CaPd2Ga3 (P6/mmm)

The starting structure is a calculated one from the Alexandria database (agm002141371).

The geometry is from r2SCAN (our DFT code, 500 eV cutoff) under symmetry constraints. Values from the hybrid HSE06 (our DFT code) follow a separate relaxation.

Computing times, on virtual CPUs of a shared Intel Xeon server
Method | k-points | One run
r2SCAN (our DFT code) | 8×8×9 | 41 s on 1 CPU
r2SCAN+SOC (our DFT code) | 8×8×9 | 93 s on 1 CPU
TM (VASP) | 8×8×9 | not given
HSE06 (our DFT code) | 7×7×7 | 57 s on 4 CPUs
HSE12+SOC (our DFT code) | 7×7×7 | 1.8 min on 16 CPUs
One run is the wall time to compute the 6-atom cell from scratch, at fixed geometry with those k-points, plus any analysis of its bands, orbitals and charges, which differs between methods.

The plasma energy is the unscreened one, from the bands' slopes on the Fermi surface, which was sampled on a fine grid of its own, and not on the k-mesh. It is not the plasmon's energy, which is shifted by transitions between bands. Among metals that have been measured, Drude fits to optical data mostly come within 10% of such values for simple and noble metals. They are up to about 40% lower for transition metals and their compounds, and lower still for strongly correlated ones. The mean over directions is a root mean square. The product ρλ of resistivity and mean free path follows from the Fermi surface alone, which was sampled on a fine grid of its own, and not on the k-mesh. It assumes one mean free path λ for all electrons, and gives neither ρ nor λ by itself. The smaller it is, the less resistivity a thin film's or wire's surfaces add. As a guide to real films it is rough: among metals that have been measured, fits to resistivity against thickness match it for some, and are larger for most, at times tenfold. The mean over directions is a harmonic one. HSE06 tends to make a metal's bands too wide and its moments too large, so a GGA is often nearer to measurement.

The crystal is hexagonal (P6/mmm). Its primitive cell in extended XYZ format, in Å:
6
Lattice="5.3874 0 0 -2.6937 4.6657 0 0 0 4.22" pbc="T T T"
Ca 0 0 0
Ga 2.694 0 2.11
Ga 1.347 2.333 2.11
Ga -1.347 2.333 2.11
Pd 0 3.11 0
Pd 2.694 1.555 0

Formation energy (eV/atom): r2SCAN gives −0.681, HSE06 gives −0.763
Volume per atom (Å³): r2SCAN gives 17.68, HSE06 gives 17.93
Drude plasma energy (mean over directions), in eV: r2SCAN gives 5.80
Resistivity times mean free path, ρλ (mean over directions), in 10⁻¹⁶ Ω m²: r2SCAN gives 11.2

It has no band gap in r2SCAN, and the states at the Fermi level are mainly Ga p and Pd d. It has none in HSE06 or HSE12+SOC either. BLYP in the program Quantum ESPRESSO disagrees on the volume per atom, giving 19.35 Å³.

At 0 K, PBEsol in our DFT code finds no imaginary vibration in a supercell of 72 atoms.